PbSiOSe2 (P212121)

PbSiOSe2 was derived from SrGeOSe2 (P212121) by replacing Ge by Si, then replacing Sr by Pb.

The geometry is from HSE06 (420 eV cutoff) under symmetry constraints. Values from r2SCAN, the machine-learned potential SevenNet-0 and r2SCAN+rVV10 follow a separate relaxation.

Computing times, on virtual CPUs of a shared Intel Xeon server
Method | k-points | One run
HSE06 | 3×2×1 | 5.8 min on 2 CPUs
r2SCAN | 4×3×2 | 2.9 min on 6 CPUs
r2SCAN+rVV10 | 4×3×2 | 2.7 min on 2 CPUs
r2SCANh | 4×3×2 | 3.1 min on 16 CPUs
SevenNet-0 | n/a | 1.3 s on 1 CPU
One run is the wall time to compute the 20-atom cell from scratch, at fixed geometry with those k-points, plus any analysis of its bands, orbitals and charges, which differs between methods. Semilocal runs correct the energies, forces and stresses of HSE06 and r2SCANh for a coarse k-mesh, and a single run's time leaves them out.

An atom moved by 1.0 Å as the cell relaxed, so its bonds may not be those that it was built with. Spin-orbit coupling is left out of the properties listed below, though the crystal holds Pb. The HSE06 k-mesh is coarse, which can put its gap about 0.1 eV off.

Orthorhombic, P212121 (No. 19), with a = 4.827 Å, b = 8.417 Å, c = 12.464 Å
O 4a (0.349, 0.206, 0.4766)
Si 4a (0.173, 0.325, 0.5547)
Se 4a (0.233, 0.243, 0.7256), 4a (0.232, 0.421, 0.0120)
Pb 4a (0.241, 0.114, 0.1482)

Si has 2 O at 1.63 and 2 Se at 2.25 to 2.26 Å; Pb has 6 Se at 3.09 to 3.18 Å.

Property | Method and value
Band gap (eV) | HSE06 gives 2.36, r2SCAN gives 1.96, r2SCAN+rVV10 gives 1.84
Formation energy (eV/atom) | HSE06 gives −1.224, r2SCAN gives −1.285, SevenNet-0 gives −1.152, r2SCAN+rVV10 gives −1.279
Volume per atom (Å³) | HSE06 gives 25.32, r2SCAN gives 25.09, SevenNet-0 gives 25.88, r2SCAN+rVV10 gives 24.47
Bulk modulus (GPa) | HSE06 gives 33, r2SCAN gives 35, SevenNet-0 gives 25
Harmonic-mean electron mass (m_e) | r2SCAN gives 0.537, r2SCAN+rVV10 gives 0.488
Harmonic-mean hole mass (m_e) | r2SCAN gives 1.01, r2SCAN+rVV10 gives 0.96
Shear modulus (GPa) | HSE06 gives 16, r2SCAN gives 16, SevenNet-0 gives 10

In HSE06 the gap is indirect.

At 0 K, PBEsol in a DFT program finds no imaginary vibration at the zone centre.